Crystal record: CuZrO3 (R3)

CuZrO3 was modelled from MnZrO3 (R-3) by replacing Mn by Cu.

VASP relaxed the cell in PBEsol, with PBE PAW potentials (O, Cu, Zr_sv), a 520 eV cutoff, Gaussian smearing of 0.1 eV. A copy was also relaxed with the machine-learned potential SevenNet-0.

Computing times, on virtual CPUs of a shared server
Method | k-points | One run
PBEsol (VASP) | 7×7×7 | 2.7 min on 4 CPUs
SevenNet-0 | n/a | under 1 s on 1 CPU
One run is the wall time to compute the 10-atom cell from scratch, at fixed geometry with those k-points, plus any analysis of its bands, orbitals and charges, which differs between methods.

To within 0.02 Å, the relaxed crystal has the higher symmetry R-3. A machine-learned potential finds that this structure, once disturbed, distorts and gains at least 92 meV per atom. In a test of crystals so near a higher symmetry, about one in twenty had stopped over 1 meV per atom short of its minimum. The density of states is a broadened average over interpolated bands, and can be 20% or more from the value at the Fermi level itself. PBEsol often misses the gap of magnetic compounds like this one. Bulk CuZrO3 was computed with one antiparallel order, which can lower its symmetry. At its relaxed geometry under PBEsol, the parallel order ends about 50 meV per magnetic atom lower, so the moment, gap and stability given are not the ground state's.

data_CuZrO3
_symmetry_space_group_name_H-M 'R3'
_symmetry_Int_Tables_number 146
_cell_length_a 5.334
_cell_length_b 5.334
_cell_length_c 13.81
_cell_angle_alpha 90
_cell_angle_beta 90
_cell_angle_gamma 120
loop_
_atom_site_label
_atom_site_fract_x
_atom_site_fract_y
_atom_site_fract_z
O1 0.6665 0.0331 0.0842
O2 0.0002 0.3003 0.2491
Cu1 0 0 0.6453
Cu2 0 0 0.3548
Zr1 0 0 0.1418
Zr2 0 0 0.8582

At 0 K, SevenNet-0 finds it unstable against strain.

Property | PBEsol | SevenNet-0
Formation energy (eV/atom) | −2.141 | n/a
Volume per atom (Å³) | 11.34 | 11.82
Density of states at E_F (states/eV per atom) | 0.88 | n/a

It has no band gap in PBEsol, and the states at the Fermi level are mainly Cu d and O p.